Relaxed structures: Ba3In2O6

A uniaxial stress strained Ba3In2O6 along [001]. Positive strain is tensile. The atoms and the rest of the lattice relaxed, so that the only stress is the imposed one.

Ba3In2O6 (I4/mmm), -2.4% uniaxial strain along [001], relaxed in PBEsol (Quantum ESPRESSO):
{"group": "I4/mmm", "cell": {"a": 4.209, "c": 21.006}, "sites": [["Ba", "2b", 0, 0, 0.5], ["Ba", "4e", 0, 0, 0.318], ["In", "4e", 0, 0, 0.1011], ["O", "4e", 0, 0, 0.1989], ["O", "8g", 0, 0.5, 0.0837]]}

Ba3In2O6 (I4/mmm), -1.2% uniaxial strain along [001], relaxed in PBEsol (Quantum ESPRESSO):
{"group": "I4/mmm", "cell": {"a": 4.196, "c": 21.264}, "sites": [["Ba", "2b", 0, 0, 0.5], ["Ba", "4e", 0, 0, 0.3176], ["In", "4e", 0, 0, 0.1018], ["O", "4e", 0, 0, 0.1989], ["O", "8g", 0, 0.5, 0.0838]]}

Ba3In2O6 (I4/mmm), +1.2% uniaxial strain along [001], relaxed in PBEsol (Quantum ESPRESSO):
{"group": "I4/mmm", "cell": {"a": 4.171, "c": 21.781}, "sites": [["Ba", "2b", 0, 0, 0.5], ["Ba", "4e", 0, 0, 0.3169], ["In", "4e", 0, 0, 0.1029], ["O", "4e", 0, 0, 0.1986], ["O", "8g", 0, 0.5, 0.0839]]}

Ba3In2O6 (I4/mmm), +2.4% uniaxial strain along [001], relaxed in PBEsol (Quantum ESPRESSO):
{"group": "I4/mmm", "cell": {"a": 4.16, "c": 22.039}, "sites": [["Ba", "2b", 0, 0, 0.5], ["Ba", "4e", 0, 0, 0.3167], ["In", "4e", 0, 0, 0.1034], ["O", "4e", 0, 0, 0.1984], ["O", "8g", 0, 0.5, 0.0839]]}

Ba3In2O6 (I4/mmm), +2.4% uniaxial strain along [001], other dimensions held, relaxed in PBEsol (Quantum ESPRESSO):
{"group": "I4/mmm", "cell": {"a": 4.183, "c": 22.039}, "sites": [["Ba", "2b", 0, 0, 0.5], ["Ba", "4e", 0, 0, 0.3168], ["In", "4e", 0, 0, 0.1034], ["O", "4e", 0, 0, 0.1984], ["O", "8g", 0, 0.5, 0.0841]]}
